Orthorhombic Sr2OBr2 from first principles

This crystal was modelled from Sr2OI2 (Ibam) by replacing I by Br.

How was it computed?
Structure relaxed by r2SCAN in our DFT code. Also run on that structure: the hybrid HSE06 (Quantum ESPRESSO). Relaxed separately: PBEsol (our DFT code) and the machine-learned potential SevenNet-l3i5+D3(BJ).

Computing times, on virtual CPUs of a shared AMD EPYC server
Method | k-points | One run
r2SCAN (our DFT code) | 5×5×5 | 62 s on 1 CPU
PBEsol (our DFT code) | 5×5×5 | 39 s on 1 CPU
TASK (GPAW) | 5×5×5 | not given
r2SCAN+D3(BJ) (our DFT code) | 5×5×5 | 32 s on 1 CPU
HSE06 (Quantum ESPRESSO) | 3×3×3 | not given
DSH (our DFT code) | 3×3×3 | 76 s on 1 CPU
HSE06+BSE (VASP) | 5×5×5 | not given
SevenNet-l3i5+D3(BJ) | n/a | under 1 s on 1 CPU
One run is the wall time to compute the 10-atom cell from scratch, at fixed geometry with those k-points, plus any analysis of its bands, orbitals and charges, which differs between methods. One run of DSH (our DFT code) leaves out the run for its permittivity. The time of a method with +BSE in its name includes its semilocal bands and screening, but not the run whose gap it borrows.

The formation energy's elemental references include the Br2 molecule.

Where are the atoms?
data_Sr2OBr2
_symmetry_space_group_name_H-M 'Ibam'
_symmetry_Int_Tables_number 72
_cell_length_a 7.161
_cell_length_b 12.115
_cell_length_c 6.342
_cell_angle_alpha 90
_cell_angle_beta 90
_cell_angle_gamma 90
loop_
_atom_site_label
_atom_site_fract_x
_atom_site_fract_y
_atom_site_fract_z
O1 0 0 0.25
Sr1 0.3138 0.4065 0
Br1 0.3617 0.1489 0

Sr has 5 Br at 3.14 to 3.48 and 2 O at 2.36 Å.

What is known of its stability?
At 0 K, r2SCAN finds no imaginary vibration at the zone centre.

What does the calculation predict?
Band gap (eV): r2SCAN gives 4.00, HSE06 gives 4.72, PBEsol gives 3.37
Formation energy (eV/atom): r2SCAN gives −2.755, PBEsol gives −2.537, SevenNet-l3i5+D3(BJ) gives −2.620
Volume per atom (Å³): r2SCAN gives 27.51, PBEsol gives 26.57, SevenNet-l3i5+D3(BJ) gives 27.27
Mean static permittivity: r2SCAN gives 9.7, PBEsol gives 10.3
Bulk modulus (GPa): PBEsol gives 35, SevenNet-l3i5+D3(BJ) gives 35
Harmonic-mean electron mass (m_e): r2SCAN gives 0.355, PBEsol gives 0.327
Mean electronic permittivity: r2SCAN gives 3.20, PBEsol gives 3.53

In r2SCAN the gap is nearly direct; the valence edge is mainly O p. The hybrid DSH in our DFT code disagrees on the band gap, giving 6.47 eV. Excitons were added by the Bethe-Salpeter equation (HSE06+BSE, in VASP), on PBEsol bands moved rigidly to the gap of HSE06. The equation's k-mesh and limited bands can put its refractive index 5% off, or 10% near the absorption edge. HSE06's gap is often 1 to 3 eV too narrow in a wide-gap crystal, and about 1 eV in a thin film, which puts the excitons too low by as much, and an index up to 15% too high. In HSE06+BSE, the mean refractive index at 589 nm is 1.95.